Orthorhombic Na4Cu3FeF12 from first principles

The starting structure is that of K4MgCu3F12 (Cmmm), with Mg replaced by Fe, and K replaced by Na.

VASP relaxed the atoms and the lattice in PBE+U, with PBE PAW potentials (F, Na_pv, Fe_pv, Cu), a 520 eV cutoff, Gaussian smearing of 0.05 eV, U = 5.3 eV on Fe d and 3×3×6 k-points along the computed cell's own vectors. r2SCAN was run once at that geometry, with no U, from the same starting spins. The spins are collinear and spin–orbit coupling is left out, so no moment has an orbital part. An atom's moment is the part within a sphere round it, so the atoms' moments needn't add up to the cell's. In a test, such moments on V to Ni lay typically 0.2 to 0.4 μB from measured ordered moments. In a test, a search of spin orders like the one below ended with antiparallel spins for three in four known antiferromagnets, and with parallel ones for seven in eight ferromagnets.

Computing times, on virtual CPUs of a shared Intel Xeon server
Method | k-points | Work | Runs | Total CPU time
PBE+U (VASP) | 3×3×6 | 1 cell of 20 atoms, relaxed | 9 | 7.8 h
r2SCAN (VASP) | 3×3×6 | 1 cell of 20 atoms, fixed geometry | 1 | 2.6 h
A total includes any relaxation, mostly from another method's geometry, and further runs for band edges, spin states, other properties or references, whose cells and meshes can differ.

A machine-learned potential finds that the relaxed structure, once disturbed, distorts and gains about 53 meV per atom or more. The relaxed crystal lies within 0.1 Å of the higher symmetry Cmmm. In a test of crystals so near a higher symmetry, about one in twenty had stopped over 1 meV per atom short of its minimum. In a metal, r2SCAN tends to overstate moments. The PBE+U formation energy is against the pure elements, each relaxed by the same method but with no U on Fe. It includes the fitted corrections of Wang et al. (2021) that the Materials Project uses: −0.462 eV for each F and −2.256 eV for each Fe. In a test on known compounds, such values lay typically 0.05 eV per atom from measured enthalpies, and over 0.18 in one case of ten. It doesn't show whether the crystal is stable against other compounds.

Net spin moment of the 20-atom cell: PBE+U gives 4.02 μB, r2SCAN gives 3.94 μB
Formation energy: PBE+U gives −2.382 eV/atom
Volume: PBE+U gives 13.46 Å³ per atom

In PBE+U the state given has antiparallel spins that don't cancel, and no gap or one of under 0.1 eV. Its spins started with sizes of 5 μB on Fe and 1 μB on Cu. The crystal was first relaxed from a start with parallel spins, and two other patterns of signs were then tried at that geometry. The lower lay 3 meV per atom of Cu or Fe below the first state, so it was relaxed in its turn and is the one given. The first had parallel spins, with a net moment of 7.00 μB for this cell. So small a difference leaves the true order open. The relaxation kept the symmetry of the atoms and their starting spins. Any distortions of under 0.02 Å were then averaged out. The crystal started in the space group Cmmm and ended in Amm2. That change may belong to this one state at 0 K, and need not be seen in a sample.

The crystal is orthorhombic, Amm2 (No. 38), with a = 3.983 Å, b = 8.240 Å, c = 16.405 Å. These and the sites are of the conventional cell, and the computed one has 20 atoms.

Element | Site | Position | Spin moment in PBE+U (μB) | Spin moment in r2SCAN (μB)
F | 4d | 0, 0.2335, 0.0009 | 0.08 | 0.10
F | 4d | 0, 0.2525, 0.2504 | −0.02 | −0.02
F | 2a | 0, 0, 0.3783 | −0.04 | −0.04
F | 2a | 0, 0, 0.6205 | −0.05 | −0.05
F | 2a | 0, 0, 0.8828 | 0.08 | 0.10
F | 2a | 0, 0, 0.1186 | 0.08 | 0.10
F | 2b | 1/2, 0, 0.4989 | −0.05 | −0.05
F | 2b | 1/2, 0, 0.7431 | −0.04 | −0.05
F | 2b | 1/2, 0, 0.0009 | 0.10 | 0.13
F | 2b | 1/2, 0, 0.2563 | 0.04 | 0.05
Na | 4e | 1/2, 0.2077, 0.3636 | 0.00 | 0.00
Na | 4e | 1/2, 0.2938, 0.1353 | 0.00 | 0.00
Fe | 2a | 0, 0, 0.0006 | 4.39 | 4.23
Cu | 2a | 0, 0, 0.2470 | 0.23 | 0.37
Cu | 2a | 0, 0, 0.4995 | −0.48 | −0.58
Cu | 2a | 0, 0, 0.7531 | −0.45 | −0.54